Relaxed structures from a DFT study of interstitial As in Y2O3 (Ia-3)

They can include metastable forms and reference structures, such as a clean host or a free molecule. Learned potentials proposed many of the starting structures, and made any amorphous part.

A periodic cell (AsO96Y64, charge +1), relaxed in r2SCAN:
161
Lattice="-10.6087 -10.6087 0 -10.6087 0 -10.6087 0 -10.6087 -10.6087" pbc="T T T"
Y -15.953 -15.956 -21.206
As -20.508 -20.51 -20.51
O -12.214 -12.091 -20.13
O -14.941 -14.482 -19.791
O -17.289 -16.96 -19.696
Y -13.61 -15.936 -18.522
Y -12.91 -10.604 -18.548
Y -15.899 -13.244 -18.194
Y -10.544 -7.956 -18.211
O -17.268 -14.858 -17.397
O -14.513 -11.632 -17.395
O -16.961 -19.695 -17.29
O -14.858 -17.395 -17.269
O -11.637 -12.087 -17.279
O -9.204 -9.572 -17.319
O -19.696 -17.289 -16.962
O -12.078 -9.226 -16.954
O -14.401 -14.52 -16.937
Y -15.957 -21.204 -15.954
Y -21.205 -15.952 -15.958
Y -13.245 -18.192 -15.899
Y -15.895 -15.894 -15.896
Y -10.591 -15.903 -15.892
Y -18.521 -13.61 -15.938
Y -13.242 -12.904 -15.891
Y -15.891 -10.591 -15.905
Y -10.593 -10.597 -15.882
Y -7.954 -8.288 -15.884
O -14.484 -19.789 -14.942
O -17.396 -17.267 -14.86
O -12.083 -14.524 -14.856
O -14.408 -9.215 -14.862
O -9.094 -11.975 -14.843
O -11.632 -17.394 -14.514
O -19.79 -14.94 -14.484
O -16.935 -14.4 -14.522
O -14.855 -12.082 -14.526
O -9.554 -9.1 -14.497
O -11.646 -6.789 -14.531
O -14.521 -16.935 -14.402
O -9.215 -14.861 -14.408
O -11.971 -11.645 -14.394
O -6.678 -9.553 -14.413
Y -15.937 -18.521 -13.612
Y -10.589 -13.247 -13.585
Y -3.149 -10.527 -13.383
Y -12.92 -5.295 -13.276
Y -18.193 -15.898 -13.246
Y -12.904 -15.889 -13.243
Y -13.583 -10.588 -13.249
Y -8.28 -10.594 -13.239
Y -10.606 -18.547 -12.91
Y -5.296 -13.274 -12.92
Y -15.889 -13.242 -12.906
Y -10.593 -7.933 -12.902
O -12.093 -20.127 -12.215
O -9.226 -16.954 -12.079
O -14.524 -14.854 -12.084
O -20.128 -12.213 -12.094
O -17.277 -11.637 -12.09
O -6.619 -11.648 -12.098
O -11.967 -9.534 -12.085
O -9.22 -6.311 -12.09
O -11.646 -14.393 -11.972
O -9.536 -12.083 -11.968
O -14.842 -9.093 -11.977
O -4.303 -9.099 -12.003
O -6.344 -6.773 -11.976
O -11.649 -3.623 -11.958
O -12.097 -6.618 -11.65
O -12.088 -17.277 -11.639
O -17.394 -14.513 -11.634
O -6.79 -14.529 -11.647
O -14.393 -11.97 -11.647
O -3.624 -11.956 -11.65
O -9.098 -9.208 -11.632
Y -15.904 -15.891 -10.593
Y -10.598 -15.881 -10.594
Y -13.248 -13.583 -10.59
Y -18.547 -12.909 -10.608
Y -7.935 -12.9 -10.594
Y -15.881 -10.593 -10.599
Y -10.591 -10.589 -10.592
Y -5.275 -10.598 -10.588
Y -13.238 -8.279 -10.596
Y -2.673 -8.268 -10.63
Y -7.944 -7.595 -10.595
Y -10.587 -5.274 -10.601
Y -7.956 -18.209 -10.544
Y -13.382 -3.147 -10.529
O -9.101 -14.495 -9.555
O -17.317 -9.204 -9.573
O -6.771 -9.224 -9.566
O -14.412 -6.677 -9.555
O -3.809 -6.667 -9.567
O -9.118 -3.9 -9.552
O -12.084 -11.966 -9.537
O -9.572 -17.317 -9.205
O -14.861 -14.406 -9.217
O -16.955 -12.078 -9.228
O -6.312 -12.088 -9.222
O -11.631 -9.097 -9.211
O -1.086 -9.041 -9.212
O -9.565 -6.769 -9.226
O -11.976 -14.842 -9.095
O -9.21 -11.631 -9.099
O -14.495 -9.554 -9.102
O -3.903 -9.55 -9.119
O -6.676 -6.336 -9.1
O -12.001 -4.301 -9.1
O -9.214 -1.079 -9.048
Y -10.595 -13.238 -8.281
Y -15.882 -7.953 -8.29
Y -5.293 -7.942 -8.294
Y -10.63 -2.672 -8.271
Y -8.289 -15.882 -7.954
Y -18.209 -10.542 -7.957
Y -2.98 -5.295 -7.952
Y -12.901 -10.592 -7.936
Y -7.596 -10.593 -7.945
Y -8.293 -5.292 -7.944
Y -10.594 -7.943 -7.597
Y -5.309 -2.638 -7.614
O -14.53 -11.646 -6.791
O -9.225 -9.564 -6.772
O -1.363 -6.359 -6.81
O -11.974 -6.343 -6.775
O -6.678 -4.248 -6.787
O -9.554 -14.411 -6.679
O -6.337 -9.098 -6.677
O -4.249 -6.785 -6.679
O -9.566 -3.807 -6.669
O -11.649 -12.096 -6.62
O -6.809 -1.362 -6.361
O -6.774 -11.974 -6.345
O -12.089 -9.219 -6.313
O -9.099 -6.675 -6.338
O -3.802 -3.912 -6.334
Y -13.275 -12.919 -5.297
Y -10.599 -10.586 -5.276
Y -7.942 -8.292 -5.294
Y -2.639 -7.612 -5.309
Y -5.302 -5.301 -5.303
Y -7.951 -2.979 -5.297
O -9.099 -12.001 -4.304
O -1.478 -3.944 -4.291
O -6.786 -6.677 -4.25
O -9.551 -9.117 -3.903
O -6.333 -3.801 -3.913
O -4.29 -1.477 -3.946
O -6.668 -9.565 -3.81
O -3.913 -6.332 -3.803
O -11.957 -11.648 -3.625
Y -10.528 -13.381 -3.15
Y -5.296 -7.95 -2.981
Y -8.269 -10.629 -2.675
Y -7.613 -5.308 -2.64
O -3.945 -4.289 -1.479
O -6.359 -6.808 -1.364
O -9.042 -9.214 -1.083
Y -0.848 -0.847 -0.849

A periodic cell (AsO96Y64, charge +3), relaxed in r2SCAN:
161
Lattice="-10.6087 -10.6087 0 -10.6087 0 -10.6087 0 -10.6087 -10.6087" pbc="T T T"
Y -10.606 -10.585 -21.191
O -12.131 -11.987 -20.2
O -14.885 -14.408 -19.83
O -17.3 -16.94 -19.713
Y -13.622 -15.903 -18.559
Y -12.95 -10.678 -18.625
Y -15.946 -13.25 -18.225
Y -10.557 -7.917 -18.224
O -9.117 -9.526 -17.514
O -17.299 -14.852 -17.394
O -11.691 -12.208 -17.405
O -14.544 -11.634 -17.4
O -16.931 -19.694 -17.292
O -14.877 -17.379 -17.282
O -19.73 -17.281 -16.94
O -14.426 -14.508 -16.944
O -11.835 -9.43 -16.661
Y -10.034 -11.183 -16.487
Y -13.3 -12.918 -15.965
Y -7.897 -8.266 -15.983
Y -13.282 -18.205 -15.894
Y -15.923 -15.894 -15.901
Y -10.631 -15.885 -15.916
Y -18.58 -13.58 -15.897
Y -5.33 -10.61 -15.89
O -14.475 -19.828 -14.854
O -17.426 -17.278 -14.883
As -11.647 -9.569 -14.875
O -14.463 -9.203 -14.911
O -12.084 -14.409 -14.831
O -9.007 -12.1 -14.831
O -11.784 -11.356 -14.688
O -9.859 -9.382 -14.738
O -11.667 -17.35 -14.524
O -16.958 -14.395 -14.526
O -14.785 -12.081 -14.508
O -11.611 -6.753 -14.508
O -14.554 -16.936 -14.396
O -19.854 -14.852 -14.41
O -9.229 -14.895 -14.391
O -6.807 -9.526 -14.438
Y -15.936 -18.545 -13.593
Y -10.538 -13.32 -13.571
Y -18.228 -15.886 -13.262
Y -12.929 -15.889 -13.241
Y -8.297 -10.66 -13.222
Y -13.725 -10.563 -13.168
Y -3.011 -10.589 -13.24
Y -12.916 -5.259 -13.246
Y -10.627 -18.543 -12.902
Y -15.912 -13.265 -12.91
Y -5.313 -13.253 -12.9
Y -10.653 -7.863 -12.797
O -9.24 -16.948 -12.075
O -14.534 -14.851 -12.079
O -17.29 -11.647 -12.102
O -6.708 -11.639 -12.096
O -12.014 -9.606 -12.057
O -9.24 -6.329 -12.099
O -11.997 -20.157 -12.047
O -11.638 -14.399 -11.975
O -9.582 -12.095 -11.977
O -14.885 -9.113 -11.995
O -4.281 -9.091 -11.968
O -6.365 -6.774 -11.987
O -11.662 -3.808 -11.979
O -20.188 -12.086 -11.937
O -9.136 -9.202 -11.737
O -12.125 -17.271 -11.632
O -17.408 -14.518 -11.65
O -6.808 -14.525 -11.636
O -14.423 -11.976 -11.634
O -3.837 -11.976 -11.644
O -12.104 -6.689 -11.637
Y -7.963 -18.204 -10.6
Y -10.62 -15.903 -10.59
Y -5.317 -15.9 -10.596
Y -13.259 -13.597 -10.583
Y -18.558 -12.916 -10.613
Y -7.966 -12.92 -10.575
Y -15.915 -10.607 -10.606
Y -10.619 -10.605 -10.571
Y -5.323 -10.596 -10.599
Y -13.275 -8.3 -10.564
Y -2.671 -8.287 -10.586
Y -7.951 -7.605 -10.61
Y -10.609 -5.301 -10.607
Y -5.31 -5.298 -10.603
Y -13.298 -2.999 -10.624
O -17.368 -9.202 -9.601
O -6.821 -9.221 -9.564
O -14.42 -6.67 -9.562
O -9.112 -3.941 -9.585
O -9.128 -14.527 -9.548
O -12.111 -11.972 -9.548
O -3.834 -6.682 -9.548
O -9.577 -17.4 -9.205
O -14.872 -14.417 -9.214
O -16.936 -12.104 -9.247
O -6.364 -12.088 -9.223
O -11.659 -9.099 -9.214
O -9.569 -6.796 -9.232
O -12.014 -4.296 -9.154
O -11.995 -14.867 -9.091
O -9.243 -11.643 -9.102
O -14.543 -9.554 -9.113
O -3.938 -9.578 -9.096
O -1.082 -9.132 -9.106
O -6.698 -6.344 -9.114
O -9.247 -1.037 -9.009
Y -10.633 -2.739 -8.411
Y -10.624 -13.245 -8.277
Y -5.33 -7.957 -8.294
Y -15.898 -7.918 -8.304
Y -18.111 -10.583 -8.044
Y -8.3 -5.308 -7.963
Y -3.003 -5.304 -7.962
Y -8.296 -15.879 -7.947
Y -12.935 -10.595 -7.931
Y -7.636 -10.591 -7.942
Y -10.625 -7.936 -7.596
Y -5.3 -2.658 -7.613
O -14.584 -11.638 -6.783
O -9.249 -9.538 -6.781
O -1.405 -6.431 -6.777
O -12.001 -6.313 -6.778
O -6.666 -4.28 -6.801
O -9.573 -14.405 -6.669
O -11.678 -12.084 -6.664
O -6.364 -9.105 -6.668
O -4.279 -6.793 -6.673
O -9.57 -3.701 -6.665
O -6.811 -11.973 -6.34
O -12.124 -9.207 -6.33
O -9.13 -6.631 -6.334
O -3.811 -3.926 -6.344
O -6.905 -1.36 -6.343
Y -10.612 -15.875 -5.294
Y -13.28 -12.899 -5.288
Y -10.629 -10.587 -5.284
Y -5.341 -10.598 -5.301
Y -7.982 -8.281 -5.292
Y -2.745 -7.492 -5.261
Y -5.307 -5.301 -5.303
Y -7.868 -3.106 -5.28
O -6.799 -6.674 -4.251
O -1.508 -3.909 -4.254
O -9.132 -11.967 -4.235
O -9.582 -9.092 -3.903
O -6.312 -3.848 -3.899
O -4.295 -1.473 -3.912
O -12.009 -11.633 -3.789
O -6.698 -9.557 -3.796
O -3.918 -6.332 -3.809
Y -10.621 -13.234 -2.978
Y -5.348 -7.941 -2.997
Y -8.317 -10.591 -2.633
Y -7.609 -5.319 -2.615
O -3.937 -4.257 -1.492
O -6.351 -6.796 -1.367
O -9.135 -9.215 -1.01

A periodic cell (AsO96Y64, charge +5), relaxed in r2SCAN:
161
Lattice="-10.6087 -10.6087 0 -10.6087 0 -10.6087 0 -10.6087 -10.6087" pbc="T T T"
O -17.271 -16.909 -19.752
O -12.525 -12.11 -19.843
O -14.538 -13.996 -19.717
As -13.26 -13.262 -18.565
Y -10.576 -7.942 -18.198
O -14.412 -11.984 -17.829
O -17.26 -14.94 -17.391
O -11.983 -12.526 -17.413
O -9.25 -9.615 -17.379
O -16.963 -19.699 -17.306
O -14.846 -17.382 -17.298
O -13.997 -14.414 -17.287
O -19.721 -17.315 -16.951
O -12.086 -9.262 -16.887
Y -13.234 -18.261 -15.879
Y -15.974 -16.019 -15.861
Y -18.579 -13.629 -15.881
Y -7.946 -8.316 -15.914
Y -10.604 -5.31 -15.908
Y -10.555 -10.548 -15.809
Y -13.282 -12.999 -15.614
O -14.429 -19.83 -14.877
O -17.397 -17.298 -14.884
O -9.124 -11.984 -14.868
O -14.447 -9.251 -14.919
O -12.118 -14.576 -14.803
O -16.907 -14.449 -14.555
O -14.939 -12.088 -14.566
O -11.649 -17.406 -14.54
O -9.579 -9.125 -14.529
O -11.646 -6.801 -14.512
O -14.538 -16.96 -14.43
O -19.816 -14.876 -14.417
O -9.235 -14.873 -14.421
O -11.993 -11.677 -14.446
O -6.69 -9.559 -14.422
Y -15.917 -18.587 -13.588
Y -10.575 -13.288 -13.567
Y -18.206 -15.913 -13.251
Y -2.982 -10.581 -13.312
Y -12.893 -5.337 -13.276
Y -12.93 -15.942 -13.21
Y -13.628 -10.578 -13.246
Y -8.283 -10.606 -13.24
Y -5.338 -13.235 -12.955
Y -10.604 -18.545 -12.934
Y -15.931 -13.264 -12.893
Y -10.609 -7.968 -12.902
O -11.982 -20.172 -12.092
O -9.223 -16.965 -12.1
O -14.545 -14.86 -12.111
O -6.677 -11.65 -12.1
O -17.313 -11.648 -12.105
O -12.001 -9.56 -12.128
O -9.224 -6.335 -12.094
O -11.643 -14.434 -11.971
O -20.223 -12.074 -11.967
O -9.572 -12.093 -11.998
O -14.874 -9.113 -12.009
O -4.263 -9.118 -11.982
O -6.354 -6.797 -11.995
O -11.581 -3.827 -11.956
O -17.432 -14.521 -11.658
O -6.788 -14.54 -11.654
O -14.429 -11.977 -11.679
O -3.794 -11.947 -11.72
O -9.117 -9.224 -11.659
O -12.092 -17.302 -11.645
O -12.073 -6.664 -11.603
Y -10.503 -5.358 -10.671
Y -7.966 -18.207 -10.608
Y -15.91 -15.901 -10.605
Y -10.612 -15.912 -10.595
Y -13.255 -13.595 -10.604
Y -18.55 -12.895 -10.641
Y -8.008 -12.932 -10.637
Y -15.917 -10.605 -10.613
Y -10.622 -10.614 -10.607
Y -5.315 -10.598 -10.62
Y -13.258 -8.325 -10.627
Y -2.678 -8.263 -10.643
Y -7.935 -7.631 -10.614
O -9.106 -14.546 -9.554
O -12.108 -11.98 -9.563
O -17.409 -9.209 -9.571
O -6.796 -9.237 -9.568
O -14.434 -6.652 -9.635
O -3.823 -6.667 -9.573
O -9.142 -3.92 -9.541
O -6.415 -12.12 -9.271
O -9.558 -17.434 -9.216
O -14.867 -14.414 -9.238
O -16.983 -12.093 -9.242
O -11.662 -9.108 -9.241
O -1.067 -9.142 -9.224
O -9.562 -6.789 -9.235
O -11.978 -14.869 -9.108
O -9.246 -11.645 -9.129
O -14.545 -9.54 -9.125
O -3.966 -9.499 -9.099
O -6.693 -6.342 -9.125
O -9.261 -0.975 -9.131
O -12.109 -3.93 -8.691
Y -10.613 -13.257 -8.289
Y -15.944 -7.973 -8.324
Y -5.332 -7.906 -8.287
Y -10.309 -2.632 -8.219
Y -8.324 -15.933 -7.959
Y -18.197 -10.591 -7.954
Y -12.927 -10.614 -7.951
Y -7.651 -10.576 -7.983
Y -13.523 -5.605 -7.977
Y -2.985 -5.301 -7.962
Y -2.389 -10.31 -7.936
Y -8.262 -5.339 -7.93
Y -5.603 -13.282 -7.694
Y -10.58 -8.009 -7.626
Y -5.3 -2.658 -7.624
O -14.542 -11.655 -6.805
O -9.22 -9.573 -6.788
O -11.946 -6.416 -6.814
O -1.367 -6.375 -6.788
O -6.666 -4.27 -6.785
O -9.538 -14.431 -6.671
O -11.653 -12.11 -6.675
O -6.35 -9.126 -6.678
O -4.249 -6.807 -6.672
O -9.497 -3.795 -6.642
O -6.771 -11.994 -6.372
O -6.806 -1.369 -6.359
O -12.089 -9.248 -6.34
O -9.116 -6.678 -6.345
O -3.804 -3.935 -6.35
Y -13.266 -12.929 -5.309
Y -15.909 -10.612 -5.318
Y -10.61 -10.623 -5.309
Y -7.977 -8.285 -5.3
Y -2.654 -7.59 -5.286
Y -10.597 -5.317 -5.293
Y -5.29 -5.301 -5.306
Y -7.904 -2.983 -5.276
Y -5.408 -10.557 -5.243
O -9.089 -12.002 -4.255
O -6.795 -6.691 -4.254
O -1.483 -3.938 -4.234
O -9.558 -9.118 -3.919
O -6.34 -3.822 -3.916
O -4.269 -1.481 -3.942
O -11.976 -11.664 -3.802
O -6.688 -9.58 -3.819
O -3.911 -6.355 -3.785
Y -10.59 -13.259 -3.02
Y -5.303 -7.947 -3.011
Y -8.315 -10.611 -2.662
Y -7.629 -5.309 -2.674
O -3.919 -4.238 -1.467
O -6.333 -6.79 -1.384
O -9.123 -9.226 -1.03
Y -2.631 -2.915 -0.299
Y -10.547 -10.505 -0.053
Y -5.357 -5.367 -0.104

A periodic cell (AsO96Y64, charge -2, atomic moments summing to 0.8 μB), relaxed in r2SCAN:
161
Lattice="-10.6087 -10.6087 0 -10.6087 0 -10.6087 0 -10.6087 -10.6087" pbc="T T T"
O -12.101 -12 -20.188
O -14.851 -14.449 -19.862
O -17.293 -16.945 -19.749
Y -13.653 -15.889 -18.57
Y -12.883 -10.615 -18.568
Y -15.84 -13.319 -18.208
Y -10.593 -7.964 -18.22
O -17.293 -14.846 -17.402
O -14.496 -11.637 -17.419
O -9.28 -9.587 -17.409
O -17.146 -19.693 -17.319
O -14.99 -17.175 -17.329
O -11.623 -12.11 -17.297
O -19.728 -17.29 -16.964
O -12.1 -9.239 -16.958
O -14.4 -14.48 -16.935
Y -13.409 -18.3 -16.02
Y -21.204 -15.922 -15.926
Y -15.924 -15.868 -15.88
Y -10.622 -15.924 -15.872
Y -18.568 -13.569 -15.928
Y -13.217 -12.912 -15.909
Y -15.854 -10.637 -15.89
Y -10.594 -10.611 -15.908
Y -7.969 -8.289 -15.894
O -9.096 -11.982 -14.861
O -14.386 -9.252 -14.887
O -17.414 -17.267 -14.848
O -12.083 -14.52 -14.843
O -14.388 -19.801 -14.679
O -11.644 -6.832 -14.551
O -11.627 -17.38 -14.503
O -16.986 -14.37 -14.514
O -14.831 -12.117 -14.533
O -9.574 -9.132 -14.521
O -14.553 -16.933 -14.416
O -19.831 -14.895 -14.429
O -9.212 -14.858 -14.406
O -11.96 -11.656 -14.417
O -6.66 -9.521 -14.432
Y -15.908 -18.556 -13.573
Y -10.582 -13.241 -13.573
Y -18.213 -15.908 -13.251
Y -12.905 -15.929 -13.262
Y -8.27 -10.593 -13.262
Y -12.924 -5.337 -13.279
Y -13.569 -10.625 -13.248
Y -2.994 -10.618 -13.249
Y -5.285 -13.275 -12.972
Y -10.586 -18.547 -12.935
Y -15.884 -13.274 -12.912
Y -10.601 -7.972 -12.908
O -17.298 -11.695 -12.153
O -11.953 -20.169 -12.116
O -9.209 -16.952 -12.092
O -14.511 -14.872 -12.082
O -6.644 -11.667 -12.145
O -11.954 -9.585 -12.083
O -14.91 -9.163 -12.088
O -9.214 -6.353 -12.106
O -11.63 -14.411 -11.966
O -20.176 -12.12 -11.986
O -9.553 -12.06 -11.97
O -6.342 -6.786 -11.955
O -11.657 -3.831 -11.994
O -4.223 -9.093 -11.944
O -6.777 -14.576 -11.706
O -14.397 -12.005 -11.67
O -3.779 -12.024 -11.683
O -12.09 -6.676 -11.69
O -12.07 -17.289 -11.635
O -17.381 -14.543 -11.635
O -9.082 -9.204 -11.642
Y -7.92 -12.961 -10.672
Y -5.212 -10.625 -10.69
Y -13.333 -8.297 -10.687
Y -7.92 -18.236 -10.582
Y -15.882 -15.901 -10.606
Y -10.582 -15.888 -10.581
Y -13.202 -13.553 -10.569
Y -18.56 -12.926 -10.618
Y -21.201 -10.618 -10.627
Y -15.934 -10.625 -10.648
Y -2.602 -8.301 -10.611
Y -7.936 -7.617 -10.578
Y -15.914 -5.35 -10.608
Y -10.601 -5.299 -10.642
Y -13.255 -3.022 -10.624
Y -10.555 -10.503 -10.457
O -6.641 -9.221 -9.667
O -9.086 -14.54 -9.564
O -17.394 -9.259 -9.57
O -14.414 -6.701 -9.57
O -3.769 -6.681 -9.569
O -9.105 -3.923 -9.57
O -12.019 -11.932 -9.536
O -6.167 -12.214 -9.342
O -16.974 -12.127 -9.258
O -14.518 -9.674 -9.337
O -11.831 -8.909 -9.263
O -9.559 -6.728 -9.261
O -9.56 -17.418 -9.227
O -14.833 -14.423 -9.236
O -9 -11.741 -9.188
O -1.011 -9.13 -9.236
O -11.944 -14.819 -9.068
O -3.882 -9.586 -9.112
O -6.657 -6.35 -9.089
O -11.972 -4.276 -9.135
O -9.246 -1.058 -9.129
Y -5.242 -7.94 -8.339
Y -10.604 -2.67 -8.31
Y -10.577 -13.147 -8.216
Y -15.772 -8.091 -8.186
Y -7.152 -10.712 -8.083
Y -8.272 -15.917 -7.965
Y -18.248 -10.612 -7.957
Y -8.303 -5.306 -7.954
Y -2.963 -5.29 -7.959
Y -13.009 -10.445 -7.813
Y -10.794 -7.738 -7.72
Y -5.324 -2.672 -7.634
As -9.584 -10.126 -7.505
O -14.535 -11.838 -6.841
O -1.369 -6.359 -6.806
O -12.07 -6.234 -6.75
O -6.7 -4.286 -6.793
O -9.554 -14.416 -6.669
O -14.445 -9.145 -6.746
O -6.284 -9.135 -6.71
O -4.241 -6.828 -6.701
O -9.554 -3.819 -6.681
O -11.788 -12.185 -6.555
O -9.152 -6.73 -6.376
O -6.787 -1.367 -6.382
O -6.658 -12.038 -6.339
O -3.839 -4.017 -6.34
O -11.868 -9.103 -6.176
Y -15.748 -10.44 -5.474
Y -7.948 -8.335 -5.354
Y -13.341 -13.009 -5.284
Y -2.639 -7.628 -5.32
Y -5.323 -5.352 -5.342
Y -7.933 -2.974 -5.313
Y -10.757 -10.682 -5.134
O -6.838 -6.737 -4.31
O -1.49 -3.985 -4.254
O -9.131 -12.014 -4.215
O -9.523 -9.131 -3.96
O -6.328 -3.852 -3.957
O -4.283 -1.449 -3.95
O -6.677 -9.6 -3.86
O -3.94 -6.376 -3.829
O -12.03 -11.761 -3.707
Y -10.599 -13.32 -2.979
Y -5.313 -7.992 -3.04
Y -8.29 -10.626 -2.665
Y -7.604 -5.332 -2.669
O -3.916 -4.279 -1.517
O -6.332 -6.832 -1.41
O -9.089 -9.246 -1.057

A periodic cell (AsO96Y64, atomic moments summing to 0.8 μB), relaxed in r2SCAN:
161
Lattice="-10.6087 -10.6087 0 -10.6087 0 -10.6087 0 -10.6087 -10.6087" pbc="T T T"
O -12.117 -11.971 -20.18
O -14.884 -14.413 -19.842
O -17.297 -16.948 -19.72
Y -13.623 -15.899 -18.559
Y -12.959 -10.61 -18.566
As -9.837 -10.618 -18.565
Y -10.668 -7.883 -18.265
Y -15.942 -13.25 -18.227
O -17.311 -14.864 -17.403
O -14.604 -11.636 -17.407
O -16.889 -19.7 -17.261
O -14.872 -17.394 -17.291
O -11.863 -12.278 -17.244
O -9.216 -9.352 -17.218
O -14.468 -14.546 -16.958
O -12.11 -9.25 -16.951
O -19.727 -17.238 -16.939
Y -13.27 -18.216 -15.911
Y -15.933 -15.91 -15.916
Y -10.624 -15.916 -15.91
Y -18.582 -13.598 -15.913
Y -13.346 -12.963 -15.876
Y -10.664 -10.675 -15.868
Y -5.272 -10.613 -15.854
Y -7.951 -8.252 -15.842
O -14.411 -19.836 -14.85
O -12.123 -14.553 -14.853
O -9.133 -11.999 -14.864
O -14.437 -9.223 -14.876
O -17.403 -17.272 -14.844
O -11.664 -17.408 -14.541
O -16.964 -14.416 -14.54
O -14.925 -12.069 -14.517
O -9.586 -9.139 -14.501
O -11.663 -6.799 -14.536
O -14.548 -16.955 -14.422
O -19.85 -14.862 -14.411
O -9.239 -14.873 -14.426
O -12.01 -11.674 -14.39
O -6.687 -9.555 -14.403
Y -15.915 -18.56 -13.591
Y -10.624 -13.282 -13.598
Y -18.235 -15.914 -13.261
Y -12.936 -15.914 -13.261
Y -13.617 -10.601 -13.274
Y -8.319 -10.616 -13.253
Y -12.928 -5.306 -13.262
Y -3.008 -10.62 -13.248
Y -10.624 -18.547 -12.924
Y -15.916 -13.267 -12.929
Y -5.321 -13.27 -12.914
Y -10.625 -7.967 -12.916
O -12.012 -20.153 -12.134
O -9.239 -16.954 -12.096
O -14.549 -14.873 -12.101
O -17.297 -11.664 -12.118
O -6.703 -11.67 -12.11
O -12.003 -9.568 -12.101
O -9.241 -6.359 -12.114
O -11.664 -14.42 -11.981
O -20.194 -12.081 -12.026
O -9.587 -12.108 -11.988
O -4.316 -9.151 -12.005
O -14.867 -9.106 -12
O -6.356 -6.802 -11.982
O -11.662 -3.813 -11.989
O -12.123 -17.275 -11.669
O -17.405 -14.556 -11.678
O -6.813 -14.541 -11.652
O -14.412 -11.991 -11.67
O -12.118 -6.687 -11.659
O -3.829 -11.997 -11.647
O -9.133 -9.241 -11.643
Y -10.668 -21.154 -10.654
Y -18.561 -12.966 -10.679
Y -15.883 -10.606 -10.665
Y -7.969 -18.229 -10.595
Y -10.625 -15.913 -10.612
Y -5.319 -15.906 -10.613
Y -13.27 -13.612 -10.611
Y -7.981 -12.922 -10.611
Y -10.628 -10.615 -10.61
Y -5.335 -10.621 -10.605
Y -13.259 -8.299 -10.612
Y -2.738 -8.256 -10.646
Y -7.973 -7.622 -10.61
Y -10.617 -5.319 -10.619
Y -5.325 -5.308 -10.606
Y -13.272 -2.995 -10.613
O -9.137 -14.53 -9.568
O -12.125 -11.993 -9.564
O -17.326 -9.21 -9.6
O -6.833 -9.238 -9.566
O -14.419 -6.672 -9.569
O -3.859 -6.672 -9.565
O -9.118 -3.984 -9.583
O -16.898 -12.123 -9.256
O -1.253 -8.942 -9.282
O -9.237 -1.263 -9.317
O -9.57 -17.382 -9.23
O -14.873 -14.433 -9.232
O -6.385 -12.113 -9.233
O -11.666 -9.12 -9.232
O -9.586 -6.82 -9.235
O -12.003 -14.881 -9.115
O -9.256 -11.654 -9.118
O -14.541 -9.569 -9.123
O -3.995 -9.584 -9.114
O -6.702 -6.356 -9.119
O -12.01 -4.285 -9.129
Y -10.628 -13.262 -8.301
Y -5.334 -7.97 -8.296
Y -15.88 -7.913 -8.317
Y -10.673 -2.735 -8.258
Y -8.311 -15.896 -7.951
Y -17.848 -10.604 -7.95
Y -12.93 -10.61 -7.957
Y -7.643 -10.61 -7.957
Y -8.312 -5.325 -7.962
Y -3.014 -5.321 -7.963
Y -10.628 -7.958 -7.612
Y -5.273 -2.696 -7.596
O -14.541 -11.65 -6.791
O -9.257 -9.566 -6.797
O -12.003 -6.338 -6.799
O -1.399 -6.33 -6.789
O -6.689 -4.27 -6.803
O -9.586 -14.402 -6.68
O -11.666 -12.1 -6.682
O -6.385 -9.107 -6.681
O -4.275 -6.808 -6.681
O -9.571 -3.839 -6.684
O -6.832 -11.982 -6.349
O -12.125 -9.227 -6.35
O -9.137 -6.691 -6.346
O -3.811 -3.939 -6.346
O -6.716 -1.399 -6.309
Y -13.26 -12.921 -5.303
Y -10.628 -10.604 -5.304
Y -5.336 -10.599 -5.309
Y -7.981 -8.298 -5.302
Y -2.662 -7.618 -5.303
Y -5.319 -5.314 -5.301
Y -0.009 -5.294 -5.297
Y -7.97 -2.99 -5.32
O -9.132 -11.979 -4.273
O -6.813 -6.679 -4.263
O -1.51 -3.926 -4.258
O -9.587 -9.112 -3.926
O -6.363 -3.811 -3.932
O -4.258 -1.506 -3.914
O -12.003 -11.653 -3.813
O -6.703 -9.55 -3.804
O -3.938 -6.347 -3.813
Y -10.624 -13.254 -3
Y -5.321 -7.95 -3
Y -8.32 -10.605 -2.66
Y -7.627 -5.306 -2.653
O -3.939 -4.266 -1.495
O -6.363 -6.8 -1.374
O -9.134 -9.221 -1.049
